Crystal record: BaAu2P2 (P21/m)

BaAu2P2 was derived from BaAu2Sb2 (P21/m) by replacing Sb by P.

How was it computed?
VASP relaxed the cell in PBEsol, with PBE PAW potentials (P, Ba_sv_GW, Au), a 520 eV cutoff, Gaussian smearing of 0.1 eV. A copy was also relaxed with the machine-learned potential SevenNet-l3i5.

Computing times, on virtual CPUs of a shared Intel Xeon server
Method | k-points | One run
PBEsol (VASP) | 7×7×3 | 4.8 min on 1 CPU
SevenNet-l3i5 | n/a | under 1 s on 1 CPU
One run is the wall time to compute the 10-atom cell from scratch, at fixed geometry with those k-points, plus any analysis of its bands, orbitals and charges, which differs between methods.

The relaxed crystal lies within 0.1 Å of the higher symmetry P4/nmm. In a test of crystals so near a higher symmetry, about one in twenty had stopped over 1 meV per atom short of its minimum. The formation energy's elemental references include orthorhombic P. The density of states is a broadened average over interpolated bands, and can be 20% or more from the value at the Fermi level itself.

Where are the atoms?
The crystal is monoclinic (P21/m). Its primitive cell in POSCAR format:
BaAu2P2
1.0
4.5347 0 0.0418
0 4.535 0
-0.0866 0 9.9514
P Ba Au
4 2 4
Direct
0.2464 0.75 0.8693
0.7536 0.25 0.1307
0.7498 0.75 0.5
0.2502 0.25 0.5
0.2496 0.75 0.2535
0.7504 0.25 0.7465
0.25 0.75 0.6145
0.75 0.25 0.3855
0.7458 0.75 0
0.2542 0.25 0

What is known of its stability?
At 0 K, SevenNet-l3i5 finds a vibration that is very soft or unstable.

What does the calculation predict?
Formation energy (eV/atom): PBEsol gives −0.553, SevenNet-l3i5 gives −0.503
Volume per atom (Å³): PBEsol gives 20.47, SevenNet-l3i5 gives 21.85
Bulk modulus (GPa): SevenNet-l3i5 gives 67
Density of states at E_F (states/eV per atom): PBEsol gives 0.44

It has no band gap in PBEsol, and the states at the Fermi level are mainly Au d and P p.